Relaxed structures: AgNi2Sb

In AgNi2Sb at 4.5 GPa, every Ni atom was replaced by Pd or Au. Each began in the structure of AgNi2Sb, and the atoms and the lattice relaxed at 4.5 GPa within its symmetry.

AgNi2Sb (R-3m), at 4.5 GPa, relaxed in optB88-vdW (CP2K):
{"group": "R-3m", "cell": {"a": 4.375, "c": 22.178}, "sites": [["Ag", "6c", 0, 0, 0.3687], ["Ni", "3a", 0, 0, 0], ["Ni", "3b", 0, 0, 0.5], ["Ni", "6c", 0, 0, 0.111], ["Sb", "6c", 0, 0, 0.229]]}

AgPd2Sb (R-3m), at 4.5 GPa, relaxed in r2SCAN (VASP):
{"group": "R-3m", "cell": {"a": 4.548, "c": 22.654}, "sites": [["Ag", "6c", 0, 0, 0.3709], ["Pd", "3a", 0, 0, 0], ["Pd", "3b", 0, 0, 0.5], ["Pd", "6c", 0, 0, 0.1198], ["Sb", "6c", 0, 0, 0.239]]}

AgPd2Sb (R-3m), at 4.5 GPa, relaxed in PBEsol (VASP):
{"group": "R-3m", "cell": {"a": 4.507, "c": 22.411}, "sites": [["Ag", "6c", 0, 0, 0.3714], ["Pd", "3a", 0, 0, 0], ["Pd", "3b", 0, 0, 0.5], ["Pd", "6c", 0, 0, 0.1203], ["Sb", "6c", 0, 0, 0.2402]]}

AgAu2Sb (R-3m), at 4.5 GPa, relaxed in r2SCAN (VASP):
{"group": "R-3m", "cell": {"a": 4.748, "c": 23.427}, "sites": [["Ag", "6c", 0, 0, 0.3695], ["Au", "3a", 0, 0, 0], ["Au", "3b", 0, 0, 0.5], ["Au", "6c", 0, 0, 0.1194], ["Sb", "6c", 0, 0, 0.2445]]}

AgAu2Sb (R-3m), at 4.5 GPa, relaxed in optB88-vdW (CP2K):
{"group": "R-3m", "cell": {"a": 4.812, "c": 23.754}, "sites": [["Ag", "6c", 0, 0, 0.3694], ["Au", "3a", 0, 0, 0], ["Au", "3b", 0, 0, 0.5], ["Au", "6c", 0, 0, 0.1195], ["Sb", "6c", 0, 0, 0.2443]]}
